Relaxed structures: Ti4C3N

In Ti4C3N, every Ti atom was replaced by Zr or Hf. Each began in the structure of Ti4C3N, and the atoms and the lattice relaxed within its symmetry.

Zr4C3N (R-3m), held on the lattice of Ti4C3N, relaxed in PBE (VASP):
{"group": "R-3m", "cell": {"a": 3.051, "c": 29.866}, "sites": [["C", "3b", 0, 0, 0.5], ["C", "6c", 0, 0, 0.2513], ["N", "3a", 0, 0, 0], ["Zr", "6c", 0, 0, 0.1251], ["Zr", "6c", 0, 0, 0.3751]]}
